Relaxed structures: Be2Cu

In Be2Cu, every Cu atom was replaced by Zn or Au. Each began in the structure of Be2Cu, and the atoms and the lattice relaxed within its symmetry.

Be2Cu (Fd-3m), relaxed in r2SCAN (our DFT code):
{"group": "Fd-3m", "origin": 2, "cell": {"a": 5.962}, "sites": [["Be", "16d", 0, 0, 0.5], ["Cu", "8a", 0.125, 0.125, 0.125]]}

Be2Cu (Fd-3m), relaxed in PBEsol (our DFT code):
{"group": "Fd-3m", "origin": 2, "cell": {"a": 5.94}, "sites": [["Be", "16d", 0, 0, 0.5], ["Cu", "8a", 0.125, 0.125, 0.125]]}

Be2Cu (Fd-3m), relaxed in N12 (VASP):
{"group": "Fd-3m", "origin": 2, "cell": {"a": 5.985}, "sites": [["Be", "16d", 0, 0, 0.5], ["Cu", "8a", 0.125, 0.125, 0.125]]}

Be2Cu (Fd-3m), relaxed in LDA (Quantum ESPRESSO):
{"group": "Fd-3m", "origin": 2, "cell": {"a": 5.866}, "sites": [["Be", "16d", 0, 0, 0.5], ["Cu", "8a", 0.125, 0.125, 0.125]]}

Be2Cu (Fd-3m), relaxed in SCAN (GPAW):
{"group": "Fd-3m", "origin": 2, "cell": {"a": 5.957}, "sites": [["Be", "16d", 0, 0, 0.5], ["Cu", "8a", 0.125, 0.125, 0.125]]}

Be2Cu (Fd-3m), relaxed in HSE06 (our DFT code):
{"group": "Fd-3m", "origin": 2, "cell": {"a": 5.994}, "sites": [["Be", "16d", 0, 0, 0.5], ["Cu", "8a", 0.125, 0.125, 0.125]]}

Be2Cu (Fd-3m), relaxed in HISS+SOC (our DFT code):
{"group": "Fd-3m", "origin": 2, "cell": {"a": 5.986}, "sites": [["Be", "16d", 0, 0, 0.5], ["Cu", "8a", 0.125, 0.125, 0.125]]}

Be2Zn (Fd-3m), relaxed in r2SCAN (our DFT code):
{"group": "Fd-3m", "origin": 2, "cell": {"a": 6.176}, "sites": [["Be", "16d", 0, 0, 0.5], ["Zn", "8a", 0.125, 0.125, 0.125]]}

Be2Zn (Fd-3m), relaxed in PBEsol (our DFT code):
{"group": "Fd-3m", "origin": 2, "cell": {"a": 6.152}, "sites": [["Be", "16d", 0, 0, 0.5], ["Zn", "8a", 0.125, 0.125, 0.125]]}

Be2Zn (Fd-3m), relaxed in N12 (VASP):
{"group": "Fd-3m", "origin": 2, "cell": {"a": 6.184}, "sites": [["Be", "16d", 0, 0, 0.5], ["Zn", "8a", 0.125, 0.125, 0.125]]}

Be2Zn (Fd-3m), relaxed in LDA (Quantum ESPRESSO):
{"group": "Fd-3m", "origin": 2, "cell": {"a": 6.07}, "sites": [["Be", "16d", 0, 0, 0.5], ["Zn", "8a", 0.125, 0.125, 0.125]]}

Be2Zn (Fd-3m), relaxed in SCAN (GPAW):
{"group": "Fd-3m", "origin": 2, "cell": {"a": 6.163}, "sites": [["Be", "16d", 0, 0, 0.5], ["Zn", "8a", 0.125, 0.125, 0.125]]}

Be2Zn (Fd-3m), relaxed in HSE06 (our DFT code):
{"group": "Fd-3m", "origin": 2, "cell": {"a": 6.212}, "sites": [["Be", "16d", 0, 0, 0.5], ["Zn", "8a", 0.125, 0.125, 0.125]]}

Be2Zn (Fd-3m), relaxed in HISS+SOC (our DFT code):
{"group": "Fd-3m", "origin": 2, "cell": {"a": 6.198}, "sites": [["Be", "16d", 0, 0, 0.5], ["Zn", "8a", 0.125, 0.125, 0.125]]}

Be2Au (Fd-3m), relaxed in r2SCAN (our DFT code):
{"group": "Fd-3m", "origin": 2, "cell": {"a": 6.403}, "sites": [["Au", "8a", 0.125, 0.125, 0.125], ["Be", "16d", 0, 0, 0.5]]}

Be2Au (Fd-3m), relaxed in PBEsol (our DFT code):
{"group": "Fd-3m", "origin": 2, "cell": {"a": 6.372}, "sites": [["Au", "8a", 0.125, 0.125, 0.125], ["Be", "16d", 0, 0, 0.5]]}

Be2Au (Fd-3m), relaxed in N12 (VASP):
{"group": "Fd-3m", "origin": 2, "cell": {"a": 6.398}, "sites": [["Au", "8a", 0.125, 0.125, 0.125], ["Be", "16d", 0, 0, 0.5]]}

Be2Au (Fd-3m), relaxed in LDA (Quantum ESPRESSO):
{"group": "Fd-3m", "origin": 2, "cell": {"a": 6.312}, "sites": [["Au", "8a", 0.125, 0.125, 0.125], ["Be", "16d", 0, 0, 0.5]]}

Be2Au (Fd-3m), relaxed in SCAN (GPAW):
{"group": "Fd-3m", "origin": 2, "cell": {"a": 6.375}, "sites": [["Au", "8a", 0.125, 0.125, 0.125], ["Be", "16d", 0, 0, 0.5]]}

Be2Au (Fd-3m), relaxed in HSE06 (our DFT code):
{"group": "Fd-3m", "origin": 2, "cell": {"a": 6.397}, "sites": [["Au", "8a", 0.125, 0.125, 0.125], ["Be", "16d", 0, 0, 0.5]]}

Be2Au (Fd-3m), relaxed in HISS+SOC (our DFT code):
{"group": "Fd-3m", "origin": 2, "cell": {"a": 6.378}, "sites": [["Au", "8a", 0.125, 0.125, 0.125], ["Be", "16d", 0, 0, 0.5]]}

Be2Au (Fd-3m), held on the lattice of Be2Cu, relaxed in r2SCAN (our DFT code):
{"group": "Fd-3m", "origin": 2, "cell": {"a": 5.962}, "sites": [["Au", "8a", 0.125, 0.125, 0.125], ["Be", "16d", 0, 0, 0.5]]}

Be2Au (Fd-3m), held on the lattice of Be2Cu, relaxed in PBEsol (our DFT code):
{"group": "Fd-3m", "origin": 2, "cell": {"a": 5.94}, "sites": [["Au", "8a", 0.125, 0.125, 0.125], ["Be", "16d", 0, 0, 0.5]]}

Be2Au (Fd-3m), held on the lattice of Be2Cu, relaxed in N12 (VASP):
{"group": "Fd-3m", "origin": 2, "cell": {"a": 5.985}, "sites": [["Au", "8a", 0.125, 0.125, 0.125], ["Be", "16d", 0, 0, 0.5]]}

Be2Au (Fd-3m), held on the lattice of Be2Cu, relaxed in LDA (Quantum ESPRESSO):
{"group": "Fd-3m", "origin": 2, "cell": {"a": 5.867}, "sites": [["Au", "8a", 0.125, 0.125, 0.125], ["Be", "16d", 0, 0, 0.5]]}

Be2Au (Fd-3m), held on the lattice of Be2Cu, relaxed in SCAN (GPAW):
{"group": "Fd-3m", "origin": 2, "cell": {"a": 5.957}, "sites": [["Au", "8a", 0.125, 0.125, 0.125], ["Be", "16d", 0, 0, 0.5]]}

Be2Au (Fd-3m), held on the lattice of Be2Cu, relaxed in HSE06 (our DFT code):
{"group": "Fd-3m", "origin": 2, "cell": {"a": 5.994}, "sites": [["Au", "8a", 0.125, 0.125, 0.125], ["Be", "16d", 0, 0, 0.5]]}

Be2Au (Fd-3m), held on the lattice of Be2Cu, relaxed in HISS+SOC (our DFT code):
{"group": "Fd-3m", "origin": 2, "cell": {"a": 5.986}, "sites": [["Au", "8a", 0.125, 0.125, 0.125], ["Be", "16d", 0, 0, 0.5]]}
